BaGe2P2 (I4/mmm)

BaGe2P2 was derived from BaZn2P2 (I4/mmm) by replacing Zn by Ge.

PBEsol: plane-wave DFT (GPAW), gave the structure
PET-MAD-S 1.6: machine-learned potential, relaxed for itself

Computing times, on virtual CPUs of a shared server
Method | k-points | One run
PBEsol (GPAW) | 10×10×10 | 2.6 min on 2 CPUs
PET-MAD-S 1.6 | n/a | under 1 s on 1 CPU
One run is the wall time to compute the 5-atom cell from scratch, at fixed geometry with those k-points, plus any analysis of its bands, orbitals and charges, which differs between methods.

The cell's proportions changed by 45% as it relaxed. A machine-learned potential finds that this structure, once disturbed, distorts and gains at least 210 meV per atom. The density of states is a broadened average over interpolated bands, and can be 20% or more from the value at the Fermi level itself. The formation energy's elemental references include orthorhombic P.

data_BaGe2P2
_symmetry_space_group_name_H-M 'I4/mmm'
_symmetry_Int_Tables_number 139
_cell_length_a 4.675
_cell_length_b 4.675
_cell_length_c 10.564
_cell_angle_alpha 90
_cell_angle_beta 90
_cell_angle_gamma 90
loop_
_atom_site_label
_atom_site_fract_x
_atom_site_fract_y
_atom_site_fract_z
P1 0 0 0.3343
Ge1 0 0.5 0.25
Ba1 0 0 0

Property | PBEsol | PET-MAD-S 1.6
Formation energy (eV/atom) | −0.353 | −0.318
Volume per atom (Å³) | 23.08 | 23.93
Bulk modulus (GPa) | n/a | 42
Density of states at E_F (states/eV per atom) | 0.37 | n/a

It has no band gap in PBEsol, and the states at the Fermi level are mainly Ge p and P p.

At 0 K, PET-MAD-S 1.6 finds it unstable, with imaginary vibration in a supercell of 40 atoms (down to 88i cm⁻¹).